WTi3N4 (Pmm2)

This crystal was modelled from WMo3N4 (Pmm2; itself made from MoN by substitution) by replacing Mo by Ti.

Method
We optimised the atoms and lattice with plane-wave r2SCAN in our DFT code, keeping the symmetry. We then ran the hybrid HSE06 (our DFT code) and LDA+SOC (VASP) on the result. For comparison we relaxed it with PBEsol (our DFT code).

Computing times, on virtual CPUs of a shared AMD EPYC server
Method | k-points | One run
r2SCAN (our DFT code) | 14×7×8 | 78 s on 2 CPUs
PBEsol (our DFT code) | 14×7×8 | 1.8 min on 1 CPU
LDA+SOC (VASP) | 14×7×8 | not given
mBEEF (VASP) | 14×7×8 | not given
MS2 (VASP) | 14×7×8 | not given
HSE06 (our DFT code) | 11×6×7 | 75 s on 8 CPUs
PBEsol+DMFT (w2dynamics) | 12×8×6 | not given
One run is the wall time to compute the 8-atom cell from scratch, at fixed geometry with those k-points, plus any analysis of its bands, orbitals and charges, which differs between methods. DMFT's k-points and times are for primitive cells, which can have fewer atoms, and one run covers its bands and all the iterations of its loop.

r2SCAN tends to overstate a metal's moments. HSE06 tends to make a metal's bands too wide and its moments too large, so a GGA is often nearer to measurement. The density of states is a broadened average over interpolated bands, and can be 20% or more from the value at the Fermi level itself. The spins were started parallel, and another order may lie lower.

Structure
data_WTi3N4
_symmetry_space_group_name_H-M 'Pmm2'
_symmetry_Int_Tables_number 25
_cell_length_a 2.867
_cell_length_b 5.483
_cell_length_c 4.975
_cell_angle_alpha 90
_cell_angle_beta 90
_cell_angle_gamma 90
loop_
_atom_site_label
_atom_site_fract_x
_atom_site_fract_y
_atom_site_fract_z
N1 0 0.2456 0.3341
N2 0.5 0.2509 0.8312
Ti1 0 0 0.9995
Ti2 0 0.5 0.997
Ti3 0.5 0.5 0.504
W1 0.5 0 0.5021

Properties
Property | r2SCAN | HSE06 | PBEsol | LDA+SOC
Formation energy (eV/atom) | −1.427 | n/a | −1.421 | n/a
Spin moment per atom (μB) | 0.24 | 0.25 | 0.17 | 0.00
Volume per atom (Å³) | 9.78 | n/a | 9.60 | n/a
Bulk modulus (GPa) | n/a | n/a | 303 | n/a
Density of states at E_F (states/eV per atom) | 0.20 | 0.06 | 0.52 | 0.73
Shear modulus (GPa) | n/a | n/a | 211 | n/a

It has no band gap in r2SCAN, and the states at the Fermi level are mainly Ti d. It has none in HSE06 either. The machine-learned potential MACE-MPA-0 disagrees on the shear modulus, giving 139 GPa. Dynamical mean-field theory (PBEsol+DMFT in w2dynamics; U = 4.6 eV and J = 0.57 eV on Ti d; a static U of 6 eV on N p) describes the paramagnet at 600 K. Such results depend on U and J, and some true Mott insulators stay metals. The paramagnet is a Fermi liquid. It has a mass enhancement of 1.2 and no large unscreened d moment.

Stability
At 0 K, PBEsol finds no imaginary vibration at the zone centre.